Relaxed structures: Hf3SSe2Te3

One point defect at a time was put into a sheet of Hf3SSe2Te3: Te vacancy (site 2 of 3); Se-on-Te antisite (site 3 of 3). The perfect cell has 27 atoms. Its lattice was held, and the atoms relaxed.

A sheet of Hf3SSe2Te3, relaxed in PBE (GPAW):
27
Lattice="2.181 -11.3302 0 8.7207 7.5537 0 0 0 16.4161" pbc="T T F"
Se 2.884 -9.236 6.518
Se 5.846 -6.708 6.513
Se 2.157 -5.46 6.518
Se 5.119 -2.931 6.513
Se 1.43 -1.683 6.518
Se 4.392 0.846 6.513
S 8.713 -4.198 6.73
S 7.986 -0.421 6.73
S 7.259 3.356 6.73
Hf 4.362 -5.035 7.992
Hf 10.871 -3.782 8.011
Hf 7.296 -2.512 8.02
Hf 3.635 -1.259 7.992
Hf 10.144 -0.006 8.011
Hf 6.569 1.265 8.02
Hf 2.908 2.518 7.992
Hf 9.417 3.771 8.011
Hf 5.842 5.041 8.02
Te 3.635 -7.134 9.858
Te 6.529 -4.618 9.882
Te 2.908 -3.357 9.858
Te 9.46 -2.096 9.909
Te 5.802 -0.841 9.882
Te 2.181 0.42 9.858
Te 8.733 1.681 9.909
Te 5.075 2.935 9.882
Te 8.006 5.458 9.909

A neutral Te vacancy (site 2 of 3) in a sheet of Hf3SSe2Te3, 27-atom cell, relaxed in PBE (GPAW):
26
Lattice="2.181 -11.3302 0 8.7207 7.5537 0 0 0 16.4161" pbc="T T F"
Se 5.892 -6.579 6.422
Se 5.209 -3.034 6.422
Se 2.172 -5.457 6.531
Se 2.934 -9.292 6.599
Se 1.456 -1.613 6.599
Se 4.321 0.832 6.584
S 8.58 -4.223 6.656
S 7.98 -0.434 6.741
S 7.248 3.365 6.741
Hf 5.177 -8.555 7.826
Hf 3.812 -1.464 7.826
Hf 10.609 -3.833 7.88
Hf 10.133 0.005 8.019
Hf 6.595 1.27 8.031
Hf 9.411 3.758 8.019
Hf 4.364 -5.035 8.103
Hf 7.291 -2.511 8.128
Hf 5.837 5.038 8.128
Te 3.665 -7.219 9.854
Te 2.905 -3.267 9.854
Te 9.539 -2.138 9.913
Te 5.709 -0.822 9.872
Te 8.733 1.681 9.927
Te 4.996 2.882 9.872
Te 8.064 5.527 9.913
Te 6.532 -4.618 9.958

A neutral Se-on-Te antisite (site 3 of 3) in a sheet of Hf3SSe2Te3, 27-atom cell, relaxed in PBE (GPAW):
27
Lattice="2.181 -11.3302 0 8.7207 7.5537 0 0 0 16.4161" pbc="T T F"
Se 2.892 -9.235 6.536
Se 5.833 -6.692 6.497
Se 2.158 -5.46 6.541
Se 5.12 -2.931 6.535
Se 1.431 -1.683 6.541
Se 4.386 0.826 6.497
S 8.71 -4.206 6.748
S 7.98 -0.415 6.748
S 7.28 3.36 6.715
Hf 4.367 -5.039 8.012
Hf 10.871 -3.782 8.022
Hf 7.3 -2.511 8.033
Hf 3.638 -1.254 8.012
Hf 10.144 -0.006 8.022
Hf 6.543 1.293 8.028
Hf 2.949 2.526 8.004
Hf 9.411 3.77 8.032
Hf 5.828 5.005 8.028
Se 5.075 2.935 9.59
Te 3.649 -7.148 9.867
Te 6.54 -4.637 9.894
Te 2.91 -3.356 9.874
Te 9.459 -2.096 9.922
Te 5.806 -0.82 9.894
Te 2.188 0.438 9.867
Te 8.711 1.68 9.919
Te 7.985 5.451 9.919
